Crystal record: Ca2ScFe3O8 (Cm)

This crystal was modelled from CaSc2O4 (Cmcm) by replacing 75% of the Sc by In in an ordered pattern, then replacing In by Fe.

Method
The geometry is from HSE06 (420 eV cutoff) under symmetry constraints. Values from r2SCAN and the machine-learned potential MACE-MPA-0 follow a separate relaxation.

Computing times, on virtual CPUs of a shared AMD EPYC server
Method | k-points | One run
HSE06 | 10×10×3 | 4.6 min on 16 CPUs
r2SCAN | 11×11×3 | 3.6 min on 4 CPUs
r2SCAN (second run) | 11×11×3 | 3.8 min on 2 CPUs
MACE-MPA-0 | n/a | under 1 s on 1 CPU
PBEsol+DMFT (w2dynamics) | 12×12×4 | not given
One run is the wall time to compute the 14-atom cell from scratch, at fixed geometry with those k-points, plus any analysis of its bands, orbitals and charges, which differs between methods. DMFT's k-points and times are for primitive cells, which can have fewer atoms, and one run covers its bands and all the iterations of its loop.

Bulk Ca2ScFe3O8 was computed with parallel spins. At its relaxed geometry under PBEsol, the lower of two antiparallel starts ends within 15 meV per magnetic atom, so the true order is left open. That test may not hold for HSE06, which finds much larger moments.

Structure
The crystal is monoclinic, Cm (No. 8), with a = 9.978 Å, b = 3.051 Å, c = 10.108 Å, β = 90.7°. Its sites are O 2a (0.000, 0, 0.9957), 2a (0.999, 0, 0.5027), 2a (0.441, 0, 0.7489), 2a (0.558, 0, 0.2565), 2a (0.266, 0, 0.3947), 2a (0.733, 0, 0.6072), 2a (0.736, 0, 0.8872), 2a (0.273, 0, 0.1067); Ca 2a (0.110, 0, 0.7454), 2a (0.889, 0, 0.2577); Fe 2a (0.364, 0, 0.9248), 2a (0.634, 0, 0.4309), 2a (0.364, 0, 0.5720); Sc 2a (0.634, 0, 0.0697).

Properties
Property | HSE06 | r2SCAN | MACE-MPA-0
Band gap (eV) | 2.01 | 0.17 | n/a
Formation energy (eV/atom) | −2.451 | −2.481 | n/a
Spin moment per atom (μB) | 1.07 | 1.07 | n/a
Volume per atom (Å³) | 10.99 | 11.01 | 11.45
Bulk modulus (GPa) | n/a | n/a | 148

PBEsol in a DFT program disagrees on the spin moment per atom, giving 0.80 μB. Dynamical mean-field theory (PBEsol+DMFT in w2dynamics; U = 7.2 eV and J = 0.82 eV on Fe d; a static U of 8 eV on O p) describes the paramagnet at 600 K. Such results depend on U and J, and a gap is typically 0.6 eV off. The paramagnet is an insulator, whose states are 43% Fe d just below the gap and 12% just above. It has a gap of about 3.0 eV and unscreened d moments of up to 4.7 μB.

Stability
At 0 K, MACE-MPA-0 finds no imaginary vibration in a supercell of 56 atoms.